Tetragonal Ca4IrRhAg2N2 from first principles

This crystal was modelled from Ca2RhAgN (P4/mmm) by replacing 50% of the Rh by Ir in an ordered pattern.

Structure relaxed by r2SCAN in our DFT code. Relaxed separately: the hybrid HSE06 (our DFT code), PBEsol (our DFT code) and the machine-learned potential MACE-MPA-0.

Computing times, on virtual CPUs of a shared AMD EPYC server
Method | k-points | One run
r2SCAN (our DFT code) | 6×6×6 | 61 s on 1 CPU
r2SCAN (VASP) | 6×6×6 | not given
PBEsol (our DFT code) | 6×6×6 | 29 s on 1 CPU
rSCAN (Quantum ESPRESSO) | 6×6×6 | not given
HSE06 (our DFT code) | 6×6×6 | 43 s on 8 CPUs
MACE-MPA-0 | n/a | under 1 s on 1 CPU
PBEsol+DMFT (w2dynamics) | 6×6×6 | not given
One run is the wall time to compute the 10-atom cell from scratch, at fixed geometry with those k-points, plus any analysis of its bands, orbitals and charges, which differs between methods. DMFT's k-points and times are for primitive cells, which can have fewer atoms, and one run covers its bands and all the iterations of its loop.

HSE06 tends to make a metal's bands too wide and its moments too large, so a GGA is often nearer to measurement. The density of states is a broadened average over interpolated bands, and can be 20% or more from the value at the Fermi level itself.

Property | r2SCAN | HSE06 | PBEsol | MACE-MPA-0
Formation energy (eV/atom) | −0.628 | −0.540 | −0.593 | −0.544
Volume per atom (Å³) | 19.20 | 19.47 | 18.69 | 19.46
Bulk modulus (GPa) | n/a | 79 | 85 | 69
Density of states within 0.4 eV of E_F (states/eV per atom) | 0.37 | 0.34 | 0.39 | n/a
Shear modulus (GPa) | n/a | 43 | 45 | 35
Debye temperature from elasticity (K) | n/a | 333 | 336 | 297

It has no band gap in r2SCAN. It has none in HSE06 either. Local-orbital LDA in the program SIESTA disagrees on the formation energy, giving −0.805 eV/atom. Dynamical mean-field theory (PBEsol+DMFT in w2dynamics; U = 4.5 eV and J = 0.67 eV on Rh d; a static U of 6 eV on N p) describes the paramagnet at 600 K. Such results depend on U and J, and some true Mott insulators stay metals. The paramagnet is a Fermi liquid. It has a mass enhancement of 1.0 and no large unscreened d moment.

At 0 K, r2SCAN finds no imaginary vibration at the zone centre, though local-orbital LDA in the program SIESTA finds a vibration that is very soft or unstable.

The crystal is tetragonal (I4/mmm). Its primitive cell in fractional coordinates:
a, b, c = 6.3, 6.3, 6.3 Å; α, β, γ = 106.33°, 68.94°, 68.94°
N 0 0.2486 0.2486
N 0 0.7514 0.7514
Ca 0 0.5 0
Ca 0 0 0.5
Ca 0.5 0 0
Ca 0.5 0.5 0.5
Ir 0 0 0
Rh 0 0.5 0.5
Ag 0.5 0 0.5
Ag 0.5 0.5 0